Trigonal HoInSe2 from first principles

This crystal was derived from HoTlSe2 (R-3m) by replacing Tl by In.

We optimised the atoms and lattice with plane-wave PBEsol in our DFT code, keeping the symmetry. We then ran r2SCAN+SOC (VASP) on the result.

Computing times, on virtual CPUs of a shared AMD EPYC server
Method | k-points | One run
PBEsol (our DFT code) | 10×10×10 | 92 s on 2 CPUs
r2SCAN (VASP) | 10×10×10 | not given
r2SCAN+SOC (VASP) | 10×10×10 | not given
HISS (our DFT code) | 6×6×6 | 2.9 min on 6 CPUs
One run is the wall time to compute the 4-atom cell from scratch, at fixed geometry with those k-points, plus any analysis of its bands, orbitals and charges, which differs between methods.

PBEsol: Without U the 4f levels lie too near the Fermi level. r2SCAN+SOC: Without U the 4f levels lie too near the Fermi level; the spins' axis needn't be the easy one; such a functional's orbital moments tend to be too small, by 30 to 50% in metallic Fe and Co and several times over in CoO; the orbital moments and any gap depend on which of an open shell's states the run finds, which needn't be the lowest. The density of states is a broadened average over interpolated bands, and can be 20% or more from the value at the Fermi level itself. The spins were started parallel, and another order may lie lower.

data_HoInSe2
_symmetry_space_group_name_H-M 'R-3m'
_symmetry_Int_Tables_number 166
_cell_length_a 4.086
_cell_length_b 4.086
_cell_length_c 22.137
_cell_angle_alpha 90
_cell_angle_beta 90
_cell_angle_gamma 120
loop_
_atom_site_label
_atom_site_fract_x
_atom_site_fract_y
_atom_site_fract_z
Se1 0 0 0.2388
Ho1 0 0 0.5
In1 0 0 0

At 0 K, the machine-learned potential PET-OMat-S finds no imaginary vibration in a supercell of 16 atoms.

Method | Formation energy (eV/atom) | Spin moment per atom (μB) | Volume per atom (Å³) | Density of states at E_F (states/eV per atom)
PBEsol | −1.238 | 0.95 | 26.67 | 1.77
r2SCAN+SOC | n/a | 0.97 | n/a | 0.58

It has no band gap in PBEsol, and the states at the Fermi level are mainly Ho f. In VASP, PBEsol gives a density of states at E_F of 1.20 states/eV per atom. The machine-learned potential PET-OMat-S disagrees on the volume per atom, giving 28.69 Å³. r2SCAN in the program VASP disagrees on the formation energy, giving −1.554 eV/atom.